Monoclinic Sr2LuSbO6 from first principles

This crystal was modelled from Ca2LuSbO6 (C2/m) by replacing Ca by Sr.

The geometry is from r2SCAN (VASP, 520 eV cutoff) under symmetry constraints. Single-point runs followed with the hybrid HSE06 (VASP). Values from PBEsol (VASP) follow a separate relaxation.

Computing times, on virtual CPUs of a shared AMD EPYC server
Method | k-points | One run
r2SCAN (VASP) | 5×5×5 | not given
PBEsol (VASP) | 5×5×5 | not given
mBJ (VASP) | 5×5×5 | not given
TASK (GPAW) | 5×5×5 | 7.1 min on 4 CPUs
PBE0 (VASP) | 3×3×3 | not given
HSE06 (VASP) | 3×3×3 | not given
HSE06+BSE (VASP) | 5×5×5 | not given
One run is the wall time to compute the 10-atom cell from scratch, at fixed geometry with those k-points, plus any analysis of its bands, orbitals and charges, which differs between methods. The time of a method with +BSE in its name includes its semilocal bands and screening, but not the run whose gap it borrows.

Spin-orbit coupling is left out of the properties listed below, though the crystal holds Sb. Optical values are for the mean permittivity over polarisations, from direct transitions, broadened by 0.1 eV or more, and lack excitons, local fields and phonons. They have a k-mesh of their own (8×8×8), which can leave them a few per cent off. For HSE06 they come from the transitions of r2SCAN, all moved by the difference between the direct gaps, which can jump by a few tenths of an eV where that gap changes its k-point or its bands. The onset of absorption is not the band gap. In tests on known crystals, it was typically 23% too low in PBEsol and 8% too low in r2SCAN, but 9% too high with the hybrid HSE06. In tests on transparent crystals, the index at 589 nm was typically 11% too high in PBEsol and 6% too high in r2SCAN, and 3 or 4% off with the hybrid HSE06.

data_Sr2LuSbO6
_symmetry_space_group_name_H-M 'C2/m'
_symmetry_Int_Tables_number 12
_cell_length_a 10.002
_cell_length_b 5.799
_cell_length_c 5.836
_cell_angle_alpha 90
_cell_angle_beta 125.23
_cell_angle_gamma 90
loop_
_atom_site_label
_atom_site_fract_x
_atom_site_fract_y
_atom_site_fract_z
O1 0.2632 0 0.1872
O2 0.0416 0.26 0.3054
Sr1 0.2483 0 0.7397
Sb1 0 0.5 0.5
Lu1 0 0 0

Sr has 5 O at 2.53 to 2.66 Å; Lu has 6 O at 2.18 to 2.19 Å; Sb has 6 O at 1.99 Å.

Band gap (eV): r2SCAN gives 4.29, HSE06 gives 5.45, PBEsol gives 3.44
Formation energy (eV/atom): r2SCAN gives −2.999, PBEsol gives −2.801
Volume per atom (Å³): r2SCAN gives 13.82, PBEsol gives 13.71
Onset of strong absorption (10 per μm), in eV: r2SCAN gives 5.31, HSE06 gives 6.24, PBEsol gives 4.46
Reflectance at 589 nm (%): r2SCAN gives 10.6, HSE06 gives 9.5, PBEsol gives 12.9
Refractive index at 589 nm: r2SCAN gives 1.97, HSE06 gives 1.89, PBEsol gives 2.12

In r2SCAN the gap is indirect; the valence edge is mainly O p and Lu f; the conduction edge is mainly Sb s, O s and O p. Excitons were added by the Bethe-Salpeter equation (HSE06+BSE, in VASP), on r2SCAN bands moved rigidly to the gap of HSE06. The equation's k-mesh and limited bands can put its refractive index 5% off, or 10% near the absorption edge. HSE06's gap is often 1 to 3 eV too narrow in a wide-gap crystal, and about 1 eV in a thin film, which puts the excitons too low by as much, and an index up to 15% too high. In HSE06+BSE, the mean refractive index at 589 nm is 1.97.

At 0 K, the machine-learned potential MACE-MPA-0 finds it unstable, with imaginary vibration in a supercell of 80 atoms (down to 68i cm⁻¹).